Monoclinic Pb2SnZnSe4 from first principles

Pb2SnZnSe4 was derived from Pb2CdZnSe4 (Pm; itself made from CdSe by substitution) by replacing Cd by Sn.

We optimised the atoms and lattice with plane-wave r2SCAN in our DFT code, keeping the symmetry. We then ran the hybrid B1WC (VASP) on the result. For comparison we relaxed it with PBEsol (our DFT code).

Computing times, on virtual CPUs of a shared AMD EPYC server
Method | k-points | One run
r2SCAN (our DFT code) | 4×6×3 | 82 s on 1 CPU
r2SCAN (VASP) | 4×6×3 | not given
PBEsol (our DFT code) | 4×6×3 | 59 s on 1 CPU
GLLB-SC (GPAW) | 4×6×3 | not given
B1WC (VASP) | 2×4×2 | not given
One run is the wall time to compute the 8-atom cell from scratch, at fixed geometry with those k-points, plus any analysis of its bands, orbitals and charges, which differs between methods.

A machine-learned potential finds that this structure, once disturbed, distorts and gains at least 60 meV per atom. The B1WC k-mesh misses a band edge, which was reached by a step of 0.22 eV along the r2SCAN bands. Spin-orbit coupling is left out of the properties listed below, though the crystal holds Pb. B1WC is a global hybrid on the Wu-Cohen GGA, made for ferroelectric oxides.

The crystal is monoclinic (Pm). Its primitive cell in JSON:
{"lattice_angstrom": [[6.2168, 0.0, -0.2362], [0.0, 4.1666, 0.0], [-0.395, 0.0, 10.0653]], "species": ["Zn", "Se", "Se", "Se", "Se", "Sn", "Pb", "Pb"], "fractional": [[0.017, 0.5, 0.1616], [0.0539, 0.5, 0.8786], [0.5162, 0.0, 0.6681], [0.1372, 0.0, 0.2685], [0.6246, 0.5, 0.1501], [0.5315, 0.5, 0.8521], [0.026, 0.0, 0.6857], [0.5901, 0.0, 0.3352]]}

Band gap (eV): r2SCAN gives 0.64, B1WC gives 1.15, PBEsol gives 0.20
Formation energy (eV/atom): r2SCAN gives −0.492, PBEsol gives −0.370
Volume per atom (Å³): r2SCAN gives 32.54, PBEsol gives 31.16
Harmonic-mean hole mass (m_e): r2SCAN gives 0.33

In r2SCAN the gap is indirect; the valence edge is mainly Se p and Sn s; the conduction edge is mainly Pb p and Sn p. The hybrid HSE06 in our DFT code has no result, as it relaxes the crystal to another structure.

At 0 K, the machine-learned potential PET-OMat-S finds a vibration that is very soft or unstable.